Relaxed structures: CoAl

The amount of Zn in CoAl was varied, by putting it in place of one Al atom in cells of 32, 16 and 8 atoms. In each cell the atoms and the lattice relaxed.

Zn substituting for Al in CoAl (Pm-3m), 6.25% Zn, relaxed in PBE:
{"group": "Fm-3m", "cell": {"a": 11.411}, "sites": [["Al", "4b", 0, 0, 0.5], ["Al", "8c", 0.25, 0.25, 0.25], ["Al", "24d", 0, 0.25, 0.25], ["Al", "24e", 0, 0, 0.2493], ["Co", "32f", 0.1248, 0.1248, 0.3752], ["Co", "32f", 0.1259, 0.1259, 0.1259], ["Zn", "4a", 0, 0, 0]]}

Zn substituting for Al in CoAl (Pm-3m), 12.5% Zn, relaxed in PBE:
{"group": "Pm-3m", "cell": {"a": 5.707}, "sites": [["Al", "1b", 0.5, 0.5, 0.5], ["Al", "3c", 0, 0.5, 0.5], ["Al", "3d", 0, 0, 0.5], ["Co", "8g", 0.2513, 0.2513, 0.2513], ["Zn", "1a", 0, 0, 0]]}

Zn substituting for Al in CoAl (Pm-3m), 25% Zn, relaxed in PBE:
{"group": "Im-3m", "cell": {"a": 5.713}, "sites": [["Al", "6b", 0, 0, 0.5], ["Co", "8c", 0.25, 0.25, 0.25], ["Zn", "2a", 0, 0, 0]]}
